Magnetic moments of RbKVSb (Pbcm)

The starting structure is that of K2SnBi (Pbcm), with Sn replaced by V, Bi replaced by Sb, and the K on one of its sites replaced by Rb.

Method
VASP relaxed the atoms and the lattice in PBE, with PBE PAW potentials (K_sv, V_pv, Rb_sv, Sb), a 520 eV cutoff, Gaussian smearing of 0.1 eV and 4×2×4 k-points along the computed cell's own vectors. The spins are collinear and spin–orbit coupling is left out, so no moment has an orbital part. An atom's moment is the part within a sphere round it, so the atoms' moments needn't add up to the cell's. In a test, such moments on V to Ni lay typically 0.2 to 0.4 μB from measured ordered moments. In a test, a search of spin orders like the one below ended with antiparallel spins for three in four known antiferromagnets, and with parallel ones for seven in eight ferromagnets.

Computing times, on virtual CPUs of a shared Intel Xeon server
Method | k-points | Work | Runs | Total CPU time
PBE (VASP) | 4×2×4 | 1 cell of 16 atoms, relaxed | 9 | 9.4 h
A total includes any relaxation, mostly from another method's geometry, and further runs for band edges, spin states, other properties or references, whose cells and meshes can differ.

The PBE formation energy is against the pure elements, each relaxed by the same method, and has no fitted corrections. In a test on known compounds, such values lay typically 0.05 eV per atom from measured enthalpies, and over 0.18 in one case of ten.

Structure
The crystal is orthorhombic (Pbcm). Its 16-atom cell in POSCAR format:
RbKVSb
1.0
7.0969 0 0
0 14.2269 0
0 0 6.1063
K V Rb Sb
4 4 4 4
Direct
0.5975 0.3387 0.25
0.4025 0.6613 0.75
0.5975 0.1613 0.75
0.4025 0.8387 0.25
0.1405 0.25 0
0.8595 0.75 0
0.8595 0.75 0.5
0.1405 0.25 0.5
0.183 0.98 0.75
0.817 0.48 0.75
0.183 0.52 0.25
0.817 0.02 0.25
0.6878 0.6185 0.25
0.3122 0.3815 0.75
0.6878 0.8815 0.75
0.3122 0.1185 0.25

Spin moments in μB, in the same order of atoms:
PBE: 0.01 −0.01 0.01 −0.01 2.66 −2.66 −2.66 2.66 0.00 0.00 0.00 0.00 0.09 −0.09 0.09 −0.09

Results
Net spin moment of the 16-atom cell: PBE gives 0.00 μB
Formation energy: PBE gives 0.128 eV/atom
Volume: PBE gives 38.53 Å³ per atom

In PBE the state given has antiparallel spins that cancel, and no gap or one of under 0.1 eV. Its spins started with sizes of 2.5 μB on V. The crystal was first relaxed from a start with parallel spins, and two other patterns of signs were then tried at that geometry. The lower lay 6 meV per atom of V below the first state, so it was relaxed in its turn and is the one given. The first had parallel spins, with a net moment of 13.52 μB for this cell. So small a difference leaves the true order open. The relaxation kept the symmetry of the atoms and their starting spins. Any distortions of under 0.02 Å were then averaged out.

As the formation energy is positive, the crystal is unstable against its elements in this method.